Trigonal CuAlOSe from first principles

The starting structure is that of ZnSe (P6_3mc), with half of the Se replaced by O and Zn replaced by equal parts of Cu and Al in one ordered arrangement.

Method
r2SCAN: meta-GGA DFT (VASP), gave the structure
HSE06: hybrid DFT (VASP), at the r2SCAN geometry
PBEsol: plane-wave DFT (VASP), relaxed for itself
SevenNet-0: machine-learned potential, relaxed for itself

Computing times, on virtual CPUs of a shared Intel Xeon server
Method | k-points | One run
r2SCAN (VASP) | 13×13×7 | not given
r2SCAN (GPAW) | 13×13×7 | 3.1 min on 6 CPUs
PBEsol (VASP) | 13×13×7 | not given
rSCAN (VASP) | 13×13×7 | not given
HSE06 (VASP) | 7×7×4 | not given
SevenNet-0 | n/a | under 1 s on 1 CPU
One run is the wall time to compute the 4-atom cell from scratch, at fixed geometry with those k-points, plus any analysis of its bands, orbitals and charges, which differs between methods.

A machine-learned potential finds that this structure, once disturbed, distorts and gains at least 58 meV per atom.

Structure
{"space_group": "P3m1 (No. 156)", "abc_angstrom": [3.629, 3.629, 5.829], "angles": [90, 90, 120], "sites": [["O", "1c", 0.6667, 0.3333, 0.863], ["Al", "1c", 0.6667, 0.3333, 0.5709], ["Cu", "1b", 0.3333, 0.6667, 0.9507], ["Se", "1b", 0.3333, 0.6667, 0.3654]]}

Al has 1 O at 1.70 and 3 Se at 2.41 Å; Cu has 3 O at 2.16 and 1 Se at 2.42 Å.

Properties
Band gap (eV): r2SCAN gives 0.04, HSE06 gives 1.31, PBEsol gives 0.00
Formation energy (eV/atom): r2SCAN gives −1.042, PBEsol gives −0.899, SevenNet-0 gives −0.899
Volume per atom (Å³): r2SCAN gives 16.62, PBEsol gives 16.28, SevenNet-0 gives 17.24
Bulk modulus (GPa): SevenNet-0 gives 57

The r2SCAN gap is so narrow that the bands may be crossed or inverted.

Stability
At 0 K, SevenNet-0 finds a vibration that is very soft or unstable.